Relaxed structures: TiNb2Ge6

In TiNb2Ge6, a fraction x of the Ge atoms was replaced by Si. Every composition used one cell of 9 atoms with 6 of these sites, and the atoms and the lattice relaxed.

TiNb2Ge6 (C222), relaxed in PBEsol (our DFT code):
{"group": "C222", "cell": {"a": 4.91, "b": 8.528, "c": 6.756}, "sites": [["Ge", "4g", 0, 0.3384, 0], ["Ge", "8l", 0.2497, 0.4179, 0.3316], ["Nb", "4k", 0.25, 0.25, 0.6667], ["Ti", "2a", 0, 0, 0]]}

TiNb2Ge6 (C222), relaxed in SG4 (VASP):
{"group": "C222", "cell": {"a": 4.902, "b": 8.513, "c": 6.754}, "sites": [["Ge", "4g", 0, 0.3384, 0], ["Ge", "8l", 0.2494, 0.418, 0.3317], ["Nb", "4k", 0.25, 0.25, 0.6667], ["Ti", "2a", 0, 0, 0]]}

TiNb2Ge6 (C222), relaxed in r2SCAN+SOC (our DFT code):
{"group": "C222", "cell": {"a": 4.948, "b": 8.593, "c": 6.78}, "sites": [["Ge", "4g", 0, 0.3396, 0], ["Ge", "8l", 0.2492, 0.418, 0.3318], ["Nb", "4k", 0.25, 0.25, 0.6668], ["Ti", "2a", 0, 0, 0]]}

TiNb2Ge6 (C222), relaxed in HSE03 (our DFT code):
{"group": "C222", "cell": {"a": 4.933, "b": 8.572, "c": 6.763}, "sites": [["Ge", "4g", 0, 0.3397, 0], ["Ge", "8l", 0.2493, 0.4179, 0.332], ["Nb", "4k", 0.25, 0.25, 0.667], ["Ti", "2a", 0, 0, 0]]}

TiNb2Ge6 (C222), relaxed in HSE06 (our DFT code):
{"group": "C222", "cell": {"a": 4.928, "b": 8.563, "c": 6.753}, "sites": [["Ge", "4g", 0, 0.34, 0], ["Ge", "8l", 0.2492, 0.4179, 0.3319], ["Nb", "4k", 0.25, 0.25, 0.6669], ["Ti", "2a", 0, 0, 0]]}

TiNb2SiGe5 (C2), relaxed in PBEsol (our DFT code):
{"group": "C2", "cell": {"a": 4.884, "b": 8.48, "c": 6.72, "beta": 90.05}, "sites": [["Ge", "2a", 0, 0.3392, 0], ["Ge", "4c", 0.2471, 0.5838, 0.6723], ["Ge", "4c", 0.2496, 0.418, 0.3327], ["Nb", "4c", 0.2478, 0.7492, 0.3309], ["Si", "2a", 0, 0.6593, 0], ["Ti", "2a", 0, 0.9995, 0]]}

TiNb2SiGe5 (C2), relaxed in r2SCAN+SOC (our DFT code):
{"group": "C2", "cell": {"a": 4.92, "b": 8.543, "c": 6.741, "beta": 90.04}, "sites": [["Ge", "2a", 0, 0.3406, 0], ["Ge", "4c", 0.2463, 0.5838, 0.6723], ["Ge", "4c", 0.2489, 0.418, 0.3329], ["Nb", "4c", 0.2476, 0.7492, 0.3305], ["Si", "2a", 0, 0.6578, 0], ["Ti", "2a", 0, 0.9995, 0]]}

TiNb2SiGe5 (C2), relaxed in HSE03 (our DFT code):
{"group": "C2", "cell": {"a": 4.906, "b": 8.522, "c": 6.725, "beta": 90.06}, "sites": [["Ge", "2a", 0, 0.3406, 0], ["Ge", "4c", 0.2468, 0.584, 0.672], ["Ge", "4c", 0.249, 0.418, 0.3331], ["Nb", "4c", 0.2473, 0.7492, 0.3303], ["Si", "2a", 0, 0.6578, 0], ["Ti", "2a", 0, 0.9992, 0]]}

TiNb2Si3Ge3 (C2), relaxed in PBEsol (our DFT code):
{"group": "C2", "cell": {"a": 4.823, "b": 8.379, "c": 6.66, "beta": 90.13}, "sites": [["Ge", "2a", 0, 0.3407, 0], ["Ge", "4c", 0.2484, 0.5815, 0.6694], ["Nb", "4c", 0.2467, 0.7508, 0.3333], ["Si", "2a", 0, 0.6594, 0], ["Si", "4c", 0.2467, 0.4189, 0.3321], ["Ti", "2a", 0, 0.9975, 0]]}

TiNb2Si3Ge3 (C2), relaxed in SG4 (VASP):
{"group": "C2", "cell": {"a": 4.815, "b": 8.365, "c": 6.657, "beta": 90.13}, "sites": [["Ge", "2a", 0, 0.3406, 0], ["Ge", "4c", 0.2481, 0.5815, 0.6693], ["Nb", "4c", 0.2467, 0.7508, 0.3333], ["Si", "2a", 0, 0.6594, 0], ["Si", "4c", 0.2465, 0.4189, 0.3322], ["Ti", "2a", 0, 0.9975, 0]]}

TiNb2Si3Ge3 (C2), relaxed in r2SCAN+SOC (our DFT code):
{"group": "C2", "cell": {"a": 4.854, "b": 8.434, "c": 6.679, "beta": 90.14}, "sites": [["Ge", "2a", 0, 0.3421, 0], ["Ge", "4c", 0.2476, 0.5814, 0.6693], ["Nb", "4c", 0.2464, 0.7509, 0.3332], ["Si", "2a", 0, 0.6579, 0], ["Si", "4c", 0.2458, 0.4191, 0.3324], ["Ti", "2a", 0, 0.9972, 0]]}

TiNb2Si3Ge3 (C2), relaxed in HSE03 (our DFT code):
{"group": "C2", "cell": {"a": 4.842, "b": 8.415, "c": 6.661, "beta": 90.16}, "sites": [["Ge", "2a", 0, 0.3418, 0], ["Ge", "4c", 0.2481, 0.5817, 0.6691], ["Nb", "4c", 0.2458, 0.7513, 0.333], ["Si", "2a", 0, 0.6578, 0], ["Si", "4c", 0.2461, 0.4191, 0.3326], ["Ti", "2a", 0, 0.9963, 0]]}

TiNb2Si3Ge3 (C2), relaxed in HSE06 (our DFT code):
{"group": "C2", "cell": {"a": 4.837, "b": 8.408, "c": 6.653, "beta": 90.16}, "sites": [["Ge", "2a", 0, 0.3419, 0], ["Ge", "4c", 0.2481, 0.5817, 0.6692], ["Nb", "4c", 0.2457, 0.7514, 0.3331], ["Si", "2a", 0, 0.6575, 0], ["Si", "4c", 0.246, 0.4191, 0.3326], ["Ti", "2a", 0, 0.9961, 0]]}

TiNb2Si5Ge (C2), relaxed in PBEsol (our DFT code):
{"group": "C2", "cell": {"a": 4.76, "b": 8.281, "c": 6.598, "beta": 90.07}, "sites": [["Ge", "2a", 0, 0.34, 0], ["Nb", "4c", 0.248, 0.7495, 0.3355], ["Si", "2a", 0, 0.6572, 0], ["Si", "4c", 0.245, 0.5804, 0.6697], ["Si", "4c", 0.2483, 0.4217, 0.3352], ["Ti", "2a", 0, 0.9997, 0]]}

TiNb2Si5Ge (C2), relaxed in r2SCAN+SOC (our DFT code):
{"group": "C2", "cell": {"a": 4.785, "b": 8.328, "c": 6.614, "beta": 90.06}, "sites": [["Ge", "2a", 0, 0.3413, 0], ["Nb", "4c", 0.2478, 0.7494, 0.3355], ["Si", "2a", 0, 0.6558, 0], ["Si", "4c", 0.2439, 0.5799, 0.6694], ["Si", "4c", 0.2474, 0.4222, 0.3357], ["Ti", "2a", 0, 0.9998, 0]]}

TiNb2Si5Ge (C2), relaxed in HSE03 (our DFT code):
{"group": "C2", "cell": {"a": 4.776, "b": 8.313, "c": 6.596, "beta": 90.07}, "sites": [["Ge", "2a", 0, 0.3412, 0], ["Nb", "4c", 0.2476, 0.7495, 0.3355], ["Si", "2a", 0, 0.656, 0], ["Si", "4c", 0.2445, 0.5803, 0.6694], ["Si", "4c", 0.2476, 0.4219, 0.3357], ["Ti", "2a", 0, 0.9996, 0]]}

TiNb2Si6 (C222), relaxed in r2SCAN (our DFT code):
{"group": "C222", "cell": {"a": 4.757, "b": 8.27, "c": 6.574}, "sites": [["Nb", "4k", 0.25, 0.25, 0.6669], ["Si", "4g", 0, 0.3446, 0], ["Si", "8l", 0.2439, 0.4199, 0.3312], ["Ti", "2a", 0, 0, 0]]}

TiNb2Si6 (C222), relaxed in SG4 (VASP):
{"group": "C222", "cell": {"a": 4.728, "b": 8.215, "c": 6.557}, "sites": [["Nb", "4k", 0.25, 0.25, 0.6667], ["Si", "4g", 0, 0.3429, 0], ["Si", "8l", 0.2449, 0.4196, 0.3311], ["Ti", "2a", 0, 0, 0]]}

TiNb2Si6 (C222), relaxed in r2SCAN+SOC (our DFT code):
{"group": "C222", "cell": {"a": 4.758, "b": 8.27, "c": 6.574}, "sites": [["Nb", "4k", 0.25, 0.25, 0.6668], ["Si", "4g", 0, 0.3445, 0], ["Si", "8l", 0.2439, 0.4199, 0.3312], ["Ti", "2a", 0, 0, 0]]}

TiNb2Si6 (C222), relaxed in HSE03 (our DFT code):
{"group": "C222", "cell": {"a": 4.749, "b": 8.258, "c": 6.557}, "sites": [["Nb", "4k", 0.25, 0.25, 0.667], ["Si", "4g", 0, 0.3445, 0], ["Si", "8l", 0.2445, 0.4196, 0.3314], ["Ti", "2a", 0, 0, 0]]}
